Cubic Na4Zn4AsP3 from first principles

This crystal was derived from LiZnAs (F-43m) by replacing 75% of the As by P in an ordered pattern, then replacing Li by Na.

How was it computed?
Structure relaxed by PBE in our DFT code. Also run on that structure: the hybrid HSE06@PBE (GPAW). Relaxed separately: the machine-learned potential SevenNet-0.

Computing times, on virtual CPUs of a shared Intel Xeon (Granite Rapids) server
Method | k-points | One run
PBE (our DFT code) | 5×5×5 | 73 s on 1 CPU
r2SCAN (our DFT code) | 5×5×5 | 31 s on 1 CPU
HSE06@PBE (GPAW) | 3×3×3 | not given
SevenNet-0 | n/a | under 1 s on 1 CPU
One run is the wall time to compute the 12-atom cell from scratch, at fixed geometry with those k-points, plus any analysis of its bands, orbitals and charges, which differs between methods.

The formation energy's elemental references include orthorhombic P.

Where are the atoms?
The crystal is cubic (P-43m). Its primitive cell in POSCAR format:
Na4Zn4AsP3
1.0
0 0 -6.1907
0 6.1907 0
6.1907 0 0
Na Zn P As
4 4 3 1
Direct
0.7528 0.2528 0.2472
0.7528 0.7472 0.7528
0.2472 0.7472 0.2472
0.2472 0.2528 0.7528
0.2477 0.7477 0.7523
0.2477 0.2523 0.2477
0.7523 0.2523 0.7523
0.7523 0.7477 0.2477
0 0 0
0 0.5 0.5
0.5 0.5 0
0.5 0 0.5

What does the calculation predict?
Band gap (eV): PBE gives 0.29, HSE06@PBE gives 0.96
Formation energy (eV/atom): PBE gives −0.270, SevenNet-0 gives −0.269
Volume per atom (Å³): PBE gives 19.77, SevenNet-0 gives 20.03
Highest TO phonon at Γ (cm⁻¹): PBE gives 297, SevenNet-0 gives 287

The PBE gap is so narrow that the bands may be crossed or inverted.

What is known of its stability?
At 0 K, PBE finds no imaginary vibration at the zone centre, though SevenNet-0 finds it unstable, with imaginary vibration at the zone centre (down to 67i cm⁻¹).